Rh2SiAs (Pmc21)

Rh2SiAs was derived from Rh2GeAs (Pmc21) by replacing Ge by Si.

How was it computed?
r2SCAN: meta-GGA DFT (our DFT code), gave the structure
HSE06: hybrid DFT (our DFT code), relaxed for itself
PBEsol: plane-wave DFT (our DFT code), relaxed for itself
MACE-MPA-0: machine-learned potential, relaxed for itself

Computing times, on virtual CPUs of a shared AMD EPYC server
Method | k-points | One run
r2SCAN (our DFT code) | 10×6×6 | 1.9 min on 1 CPU
r2SCAN (VASP) | 10×6×6 | not given
PBEsol (our DFT code) | 10×6×6 | 61 s on 1 CPU
r2SCAN+SOC (our DFT code) | 10×6×6 | 2.4 min on 2 CPUs
TM (VASP) | 10×6×6 | not given
HSE06 (our DFT code) | 8×5×5 | 72 s on 4 CPUs
HSE12 (our DFT code) | 8×5×5 | 76 s on 4 CPUs
MACE-MPA-0 | n/a | under 1 s on 1 CPU
One run is the wall time to compute the 8-atom cell from scratch, at fixed geometry with those k-points, plus any analysis of its bands, orbitals and charges, which differs between methods.

HSE06 tends to make a metal's bands too wide and its moments too large, so a GGA is often nearer to measurement. The density of states is a broadened average over interpolated bands, and can be 20% or more from the value at the Fermi level itself.

Where are the atoms?
The crystal is orthorhombic (Pmc21). Its primitive cell in JSON:
{"lattice_angstrom": [[3.5145, 0.0, 0.0], [0.0, 6.1014, 0.0], [0.0, 0.0, 5.4886]], "species": ["Si", "Si", "As", "As", "Rh", "Rh", "Rh", "Rh"], "fractional": [[0.0, 0.3334, 0.6911], [0.0, 0.6666, 0.1911], [0.5, 0.1726, 0.3134], [0.5, 0.8274, 0.8134], [0.0, 0.0548, 0.9946], [0.0, 0.9452, 0.4946], [0.5, 0.4549, 0.9982], [0.5, 0.5451, 0.4982]]}

What does the calculation predict?
Property | r2SCAN | HSE06 | PBEsol | MACE-MPA-0
Formation energy (eV/atom) | −0.709 | −0.910 | −0.716 | −0.643
Volume per atom (Å³) | 14.71 | 14.44 | 14.48 | 15.06
Bulk modulus (GPa) | n/a | n/a | n/a | 177
Density of states at E_F (states/eV per atom) | 0.16 | 0.12 | 0.18 | n/a
Highest phonon at Γ (cm⁻¹) | n/a | n/a | 393 | 346

It has no band gap in r2SCAN. It has none in HSE06 or HSE12 either.

What is known of its stability?
At 0 K, PBEsol finds no imaginary vibration at the zone centre.